Relaxed structures: TiSnS2Se2

In a sheet of TiSnS2Se2, every Ti atom was replaced by Ge, Zr or Hf. Each began in the structure of TiSnS2Se2, and the atoms and the in-plane lattice relaxed within its symmetry.

A sheet of TiSnS2Se2, relaxed in PBEsol (GPAW):
6
Lattice="6.4013 0 0 0 3.5155 0 0 0 16.1953" pbc="T T F"
Se 5.221 1.758 6.48
S 2.216 0 6.731
Sn 0 0 8.098
Ti 3.201 1.758 8.098
S 4.185 0 9.465
Se 1.181 1.758 9.716

A sheet of TiSnS2Se2, relaxed in LDA (Quantum ESPRESSO):
6
Lattice="6.3507 0 0 0 3.4839 0 0 0 16.1953" pbc="T T F"
Se 5.167 1.742 6.487
S 2.205 0 6.738
Sn 0 0 8.098
Ti 3.175 1.742 8.098
S 4.146 0 9.457
Se 1.184 1.742 9.708

A sheet of TiSnS2Se2, relaxed in PBE (CP2K):
6
Lattice="6.5186 0 0 0 3.5945 0 0 0 16.1953" pbc="T T F"
Se 5.319 1.797 6.467
S 2.286 0 6.728
Sn 0 0 8.098
Ti 3.259 1.797 8.098
S 4.233 0 9.467
Se 1.199 1.797 9.729

A sheet of GeSnS2Se2, relaxed in PBEsol (GPAW):
6
Lattice="6.2445 0 0 0 3.6006 0 0 0 16.2238" pbc="T T F"
Se 5.103 1.8 6.516
S 2.151 0 6.726
Sn 0 0 8.112
Ge 3.122 1.8 8.112
S 4.094 0 9.498
Se 1.142 1.8 9.707

A sheet of GeSnS2Se2, relaxed in PBE (CP2K):
6
Lattice="6.3832 0 0 0 3.6792 0 0 0 16.2238" pbc="T T F"
Se 5.218 1.84 6.499
S 2.198 0 6.712
Sn 0 0 8.112
Ge 3.192 1.84 8.112
S 4.186 0 9.512
Se 1.165 1.84 9.725

A sheet of ZrSnS2Se2, relaxed in PBE (CP2K):
6
Lattice="6.6657 0 0 0 3.7467 0 0 0 16.3442" pbc="T T F"
Se 5.576 1.873 6.541
S 2.3 0 6.746
Sn 0 0 8.172
Zr 3.333 1.873 8.172
S 4.366 0 9.598
Se 1.09 1.873 9.803

A sheet of HfSnS2Se2, relaxed in PBE (CP2K):
6
Lattice="6.6114 0 0 0 3.7161 0 0 0 16.3379" pbc="T T F"
Se 5.504 1.858 6.538
S 2.294 0 6.744
Sn 0 0 8.169
Hf 3.306 1.858 8.169
S 4.317 0 9.594
Se 1.107 1.858 9.8

A sheet of HfSnS2Se2, held on the lattice of TiSnS2Se2, relaxed in PBEsol (GPAW):
6
Lattice="6.4013 0 0 0 3.5154 0 0 0 16.1953" pbc="T T F"
Se 5.318 1.758 6.435
S 2.165 0 6.631
Sn 0 0 8.098
Hf 3.201 1.758 8.098
S 4.236 0 9.564
Se 1.084 1.758 9.76

A sheet of HfSnS2Se2, held on the lattice of TiSnS2Se2, relaxed in PBE (CP2K):
6
Lattice="6.5197 0 0 0 3.5936 0 0 0 16.1953" pbc="T T F"
Se 5.41 1.797 6.429
S 2.246 0 6.637
Sn 0 0 8.098
Hf 3.26 1.797 8.098
S 4.274 0 9.558
Se 1.109 1.797 9.767
